Relaxed structures: Sr2SCl2

In Sr2SCl2, every S atom was replaced by Se or Te. Each began in the structure of Sr2SCl2, and the atoms and the lattice relaxed within its symmetry.

Sr2SeCl2 (Ibam), held on the lattice of Sr2SCl2, relaxed in PBE (VASP):
{"group": "Ibam", "cell": {"a": 7.73, "b": 10.885, "c": 8.068}, "sites": [["Cl", "8j", 0.1042, 0.1477, 0.5], ["Se", "4b", 0, 0.5, 0.25], ["Sr", "8j", 0.2347, 0.3971, 0.5]]}
